Computed properties of Bi2SnGeSb2Te8 (Pm)

This crystal was derived from ScSnSbTe4 (R3m; itself made from SnSb2Te4 by substitution) by replacing 50% of the Sn by Ge in an ordered pattern, then replacing Sc by Bi.

Method
The geometry is from r2SCAN+rVV10 (VASP, 500 eV cutoff) under symmetry constraints. Single-point runs followed with the hybrid HSE06 (VASP). Values from rev-vdW-DF2 (VASP) follow a separate relaxation.

Computing times, on virtual CPUs of a shared Intel Xeon server
Method | k-points | One run
r2SCAN+rVV10 (VASP) | 8×5×2 | 4 min on 16 CPUs
rev-vdW-DF2 (VASP) | 8×5×2 | 3.2 min on 12 CPUs
CAM-B3LYP (VASP) | 4×3×1 | 5.7 min on 16 CPUs
HSE06 (VASP) | 4×3×1 | 7.4 min on 16 CPUs
One run is the wall time to compute the 14-atom cell from scratch, at fixed geometry with those k-points, plus any analysis of its bands, orbitals and charges, which differs between methods.

Spin-orbit coupling is left out of the properties listed below, though the crystal holds Bi, Sb and Te.

Structure
The crystal is monoclinic (Pm). Its primitive cell in POSCAR format:
Bi2SnGeSb2Te8
1.0
2.171 -3.7603 0
6.5276 3.7687 -0.006
2.1657 1.2504 13.9619
Bi Ge Sn Sb Te
2 1 1 2 8
Direct
0 0.422 0.7307
0.5 0.9263 0.7241
0 0.0016 0.0074
0.5 0.4997 0.0007
0 0.5803 0.2718
0.5 0.0747 0.2701
0.5 0.6267 0.6045
0 0.1359 0.6006
0.5 0.3736 0.3885
0 0.8661 0.3911
0.5 0.801 0.1269
0 0.2784 0.1308
0.5 0.1962 0.8791
0 0.7173 0.8737

Properties
Property | Method and value
Band gap (eV) | r2SCAN+rVV10 gives 0.52, HSE06 gives 0.72, rev-vdW-DF2 gives 0.27
Formation energy (eV/atom) | r2SCAN+rVV10 gives −0.183, rev-vdW-DF2 gives −0.181
Volume per atom (Å³) | r2SCAN+rVV10 gives 32.64, rev-vdW-DF2 gives 32.57
Harmonic-mean electron mass (m_e) | r2SCAN+rVV10 gives 0.110

In r2SCAN+rVV10 the valence edge is mainly Te p. CAM-B3LYP typically makes a semiconductor's gap 2.5 eV too wide. The hybrid CAM-B3LYP in the program VASP disagrees on the band gap, giving 2.71 eV.